KIF6 (R-3)

This crystal was modelled from CsIF6 (R-3) by replacing Cs by K.

r2SCAN: meta-GGA DFT (our DFT code), gave the structure
HSE06: hybrid DFT (Quantum ESPRESSO), at the r2SCAN geometry
PBEsol: plane-wave DFT (our DFT code), relaxed for itself

Computing times, on virtual CPUs of a shared AMD EPYC server
Method | k-points | One run
r2SCAN (our DFT code) | 5×5×5 | 23 s on 1 CPU
PBEsol (our DFT code) | 5×5×5 | 14 s on 1 CPU
r2SCAN+D3(BJ)-ATM (our DFT code) | 5×5×5 | 11 s on 1 CPU
HSE06 (Quantum ESPRESSO) | 3×3×3 | not given
DD-RSH-CAM (our DFT code) | 3×3×3 | 23 s on 1 CPU
HSE06+BSE (VASP) | 7×7×7 | not given
One run is the wall time to compute the 8-atom cell from scratch, at fixed geometry with those k-points, plus any analysis of its bands, orbitals and charges, which differs between methods. One run of DD-RSH-CAM (our DFT code) leaves out the run for its permittivity. The time of a method with +BSE in its name includes its semilocal bands and screening, but not the run whose gap it borrows.

A machine-learned potential finds that this structure, once disturbed, distorts and gains at least 13 meV per atom. The HSE06 k-mesh misses a band edge, which was reached by a step of 0.10 eV along the r2SCAN bands. Spin-orbit coupling is left out of the properties listed below, though the crystal holds I. The formation energy's elemental references include the I2 molecule.

Property | Method and value
Band gap (eV) | r2SCAN gives 4.22, HSE06 gives 4.91, PBEsol gives 3.95
Formation energy (eV/atom) | r2SCAN gives −2.046, PBEsol gives −2.006
Volume per atom (Å³) | r2SCAN gives 15.60, PBEsol gives 16.46
Bulk modulus (GPa) | PBEsol gives 12
Harmonic-mean electron mass (m_e) | r2SCAN gives 2.598

In r2SCAN the gap is indirect; the valence edge is mainly F p and I s; the conduction edge is mainly I p and F p. The hybrid DD-RSH-CAM in our DFT code disagrees on the band gap, giving 7.59 eV. Excitons were added by the Bethe-Salpeter equation (HSE06+BSE, in VASP), on PBEsol bands moved rigidly to the gap of HSE06. In tests, such excitons' binding energies lay up to 35% above those of published calculations. The ions are held still. In a polar crystal their screening weakens the real binding, at times severalfold if it is well under 1 eV. The equation's k-mesh and limited bands can put its refractive index 5% off, or 10% near the absorption edge. HSE06's gap is often 1 to 3 eV too narrow in a wide-gap crystal, and about 1 eV in a thin film, which puts the excitons too low by as much, and an index up to 15% too high. In HSE06+BSE, the lowest direct exciton's binding energy is 2.13 eV, the lowest bright exciton's energy is 2.87 eV and the mean refractive index at 589 nm is 1.79. The binding energy counts from the smallest direct gap, and that exciton is bright.

At 0 K, r2SCAN finds it unstable, with imaginary vibration at the zone centre (down to 98i cm⁻¹). The machine-learned potential SevenNet-0 relaxes the crystal into a higher symmetry, or very nearly so.

The crystal is trigonal (R-3). Its primitive cell in extended XYZ format, in Å:
8
Lattice="0 -2.5273 4.3603 -3.7761 -2.5273 -2.1801 3.7761 -2.5273 -2.1801" pbc="T T T"
F -1.536 -5.006 0.395
F 1.536 -2.576 -0.395
F 0.426 -5.006 -1.527
F -0.426 -2.576 1.527
F 1.11 -5.006 1.133
F -1.11 -2.576 -1.133
I 0 -3.791 0
K 0 0 0